Relaxed structures: Ge3N4

In Ge3N4, one N atom in 16 (site 4 of 4) was replaced by C or O. All runs used one cell of 28 atoms, in which the atoms and the lattice relaxed.

C substituting for N (site 4 of 4) in Ge3N4 (P31c), 1 in 16, spin-polarized, relaxed in PBE (VASP):
{"group": "P3", "cell": {"a": 8.329, "c": 6.004}, "sites": [["C", "1a", 0, 0, 0.1705], ["Ge", "3d", 0.0802, 0.5819, 0.0228], ["Ge", "3d", 0.1656, 0.7521, 0.5227], ["Ge", "3d", 0.2594, 0.1004, 0.2266], ["Ge", "3d", 0.4172, 0.1791, 0.7259], ["N", "1b", "1/3", "2/3", 0.0238], ["N", "1b", "1/3", "2/3", 0.5257], ["N", "1c", "2/3", "1/3", 0.6601], ["N", "3d", 0.0124, 0.6605, 0.2742], ["N", "3d", 0.0138, 0.667, 0.7709], ["N", "3d", 0.2901, 0.0102, 0.4992], ["N", "3d", 0.3843, 0.0585, 0.9976]]}

O substituting for N (site 4 of 4) in Ge3N4 (P31c), 1 in 16, relaxed in PBE (VASP):
{"group": "P3", "cell": {"a": 8.345, "c": 6.067}, "sites": [["Ge", "3d", 0.0706, 0.5044, 0.769], ["Ge", "3d", 0.0858, 0.8328, 0.4775], ["Ge", "3d", 0.2519, 0.1682, 0.9799], ["Ge", "3d", 0.5123, 0.0828, 0.2715], ["N", "1a", 0, 0, 0.4771], ["N", "1a", 0, 0, 0.9777], ["N", "1c", "2/3", "1/3", 0.3336], ["N", "3d", 0.0058, 0.686, 0.7328], ["N", "3d", 0.0464, 0.3907, 0.498], ["N", "3d", 0.3195, 0.3171, 0.232], ["N", "3d", 0.3875, 0.045, 0.002], ["O", "1b", "1/3", "2/3", 0.8238]]}
